Relaxed structures: Al2SiO5

In Al2SiO5, one Al atom in 8 (6-fold site) was replaced by Ni or As. All runs used one cell of 32 atoms, in which the atoms and the lattice relaxed.

Ni substituting for Al (6-fold site) in Al2SiO5 (Pnma), 1 in 8, spin-polarized, relaxed in r2SCAN:
32
Lattice="-0.0125 5.7995 -0.0223 -0.0083 -0.0289 7.5144 7.7168 -0.0167 -0.0086" pbc="T T T"
Ni 0 0 0
Al -0.006 2.9 -0.011
O 3.845 4.327 0.15
O 5.986 2.973 0.942
O 5.945 5.71 0.957
Al 5.038 1.442 1.06
O 0.526 1.476 1.088
O 0.726 4.251 1.05
Si 5.074 4.332 1.144
Si 1.224 4.312 2.595
Al 1.21 1.42 2.714
O 4.345 1.428 2.666
O 4.533 4.327 2.689
O 2.13 2.955 2.841
O 2.118 5.685 2.794
O -0.013 4.34 3.583
Al 3.848 2.877 3.742
Al 3.854 -0.023 3.753
O -0.008 1.43 3.91
O 5.566 2.799 4.642
O 5.578 0.069 4.689
O 3.163 1.427 4.794
O 3.351 4.326 4.817
Al 6.486 4.334 4.769
Si 6.472 1.442 4.889
Si 2.622 1.422 6.34
O 6.97 1.503 6.433
Al 2.658 4.312 6.424
O 7.17 4.278 6.396
O 1.751 0.044 6.527
O 1.71 2.781 6.542
O 3.851 1.427 7.334

Ni substituting for Al (6-fold site) in Al2SiO5 (Pnma), 1 in 8, spin-polarized, relaxed in PBEsol (doubtful):
32
Lattice="-0.0129 5.7947 -0.0205 -0.0221 -0.0267 7.5094 7.7163 -0.0173 -0.0227" pbc="T T T"
Ni 0 0 0
Al -0.006 2.897 -0.01
O 3.843 4.324 0.145
O 6.003 2.966 0.944
O 0.731 4.286 1.017
O 5.97 5.707 0.964
O 0.534 1.45 1.053
Al 5.049 1.438 1.05
Si 5.085 4.329 1.133
Si 1.215 4.319 2.588
Al 1.193 1.41 2.694
O 4.35 1.43 2.664
O 4.538 4.32 2.688
O 2.116 2.95 2.8
O 2.123 5.683 2.784
O 7.68 4.323 3.539
Al 3.847 -0.022 3.743
Al 3.841 2.875 3.733
O 0.001 1.428 3.927
O 5.559 0.067 4.682
O 5.566 2.801 4.666
O 3.143 1.431 4.778
O 3.331 4.32 4.802
Al 6.488 4.341 4.772
Si 6.466 1.432 4.878
Si 2.597 1.422 6.334
O 6.95 1.465 6.449
Al 2.632 4.313 6.416
O 7.147 4.301 6.413
O 1.711 0.044 6.502
O 1.678 2.785 6.522
O 3.838 1.426 7.321

Ni substituting for Al (6-fold site) in Al2SiO5 (Pnma), 1 in 8, spin-polarized, relaxed in HSE06 (doubtful):
32
Lattice="-0.0108 5.7662 -0.0226 -0.0252 -0.0293 7.5002 7.7293 -0.0144 -0.0259" pbc="T T T"
Ni 0 0 0
Al -0.005 2.883 -0.011
O 3.856 4.303 0.13
O 5.996 2.951 0.925
O 5.956 5.679 0.945
O 0.699 4.27 1.04
O 0.518 1.433 1.051
Al 5.042 1.431 1.055
Si 5.083 4.309 1.122
Si 1.211 4.296 2.593
Al 1.183 1.404 2.685
O 4.348 1.424 2.661
O 4.529 4.297 2.667
O 2.106 2.933 2.801
O 2.111 5.657 2.786
O -0.018 4.315 3.582
Al 3.852 -0.022 3.737
Al 3.847 2.861 3.726
O 7.712 1.407 3.87
O 5.582 0.066 4.666
O 5.588 2.789 4.65
O 3.164 1.425 4.785
O 3.346 4.299 4.79
Al 6.51 4.319 4.767
Si 6.482 1.426 4.859
Si 2.611 1.414 6.33
O 6.994 1.453 6.412
Al 2.651 4.291 6.397
O 7.175 4.289 6.401
O 1.737 0.043 6.507
O 1.698 2.771 6.527
O 3.837 1.419 7.321

As substituting for Al (6-fold site) in Al2SiO5 (Pnma), 1 in 8, relaxed in r2SCAN:
32
Lattice="-0.0046 5.859 -0.0066 -0.0592 -0.0084 7.5859 7.7944 -0.0062 -0.0607" pbc="T T T"
As 0 0 0
Al -0.002 2.929 -0.003
O 3.852 4.365 0.155
O 6.004 3.033 0.948
O 5.913 5.786 1.004
Al 5.047 1.494 1.077
O 0.766 4.252 1.086
O 0.534 1.612 1.161
Si 5.072 4.382 1.157
O 4.318 1.46 2.665
Si 1.22 4.364 2.658
O 4.52 4.384 2.7
Al 1.2 1.472 2.775
O 2.121 3.015 2.944
O 2.091 5.758 2.853
O 7.73 4.397 3.519
Al 3.868 -0.007 3.763
Al 3.865 2.922 3.759
O 0.001 1.448 4
O 5.61 2.83 4.575
O 5.64 0.087 4.666
Al 6.53 4.372 4.743
O 3.211 1.46 4.818
Si 6.51 1.48 4.861
O 3.413 4.385 4.854
Si 2.659 1.462 6.361
O 6.964 1.593 6.433
O 7.197 4.233 6.358
Al 2.683 4.35 6.442
O 1.818 0.058 6.515
O 1.727 2.811 6.571
O 3.879 1.48 7.364

As substituting for Al (6-fold site) in Al2SiO5 (Pnma), 1 in 8, relaxed in PBEsol:
32
Lattice="-0.0048 5.8737 -0.0057 -0.0545 -0.0074 7.5993 7.807 -0.0064 -0.0559" pbc="T T T"
As 0 0 0
Al -0.002 2.937 -0.003
O 3.853 4.374 0.165
O 6.024 3.041 0.953
O 5.933 5.802 1.008
Al 5.061 1.5 1.077
O 0.777 4.267 1.077
O 0.534 1.612 1.164
Si 5.084 4.394 1.163
O 4.329 1.464 2.672
Si 1.226 4.376 2.659
O 4.54 4.396 2.718
Al 1.209 1.476 2.783
O 2.133 3.023 2.944
O 2.105 5.773 2.855
O 7.738 4.41 3.522
Al 3.876 -0.007 3.772
Al 3.874 2.93 3.769
O 0.01 1.45 4.016
O 5.614 2.837 4.593
O 5.643 0.087 4.682
O 3.208 1.464 4.82
Al 6.539 4.384 4.755
Si 6.522 1.484 4.878
O 3.419 4.396 4.866
Si 2.663 1.466 6.375
O 7.214 4.248 6.374
O 1.815 0.058 6.529
O 6.971 1.593 6.46
Al 2.686 4.36 6.46
O 1.723 2.819 6.584
O 3.895 1.486 7.372

As substituting for Al (6-fold site) in Al2SiO5 (Pnma), 1 in 8, relaxed in HSE06:
32
Lattice="-0.0029 5.8503 -0.0073 -0.0578 -0.0095 7.5866 7.811 -0.0039 -0.0592" pbc="T T T"
As 0 0 0
Al -0.001 2.925 -0.004
O 3.869 4.361 0.145
O 6.008 3.026 0.945
O 5.925 5.777 0.996
Al 5.052 1.49 1.08
O 0.753 4.252 1.096
O 0.531 1.604 1.154
Si 5.081 4.377 1.153
O 4.326 1.457 2.67
Si 1.222 4.358 2.663
O 4.525 4.379 2.694
Al 1.198 1.472 2.77
O 2.123 3.009 2.943
O 2.091 5.751 2.854
O 7.759 4.39 3.536
Al 3.877 -0.007 3.764
Al 3.875 2.919 3.76
O -0.009 1.447 3.984
O 5.627 2.828 4.577
O 5.659 0.086 4.666
O 3.226 1.458 4.826
Al 6.553 4.365 4.75
Si 6.528 1.479 4.857
O 3.425 4.38 4.85
Si 2.669 1.46 6.367
O 6.997 1.585 6.425
O 7.219 4.233 6.366
Al 2.698 4.347 6.44
O 1.826 0.06 6.524
O 1.742 2.811 6.575
O 3.882 1.476 7.375
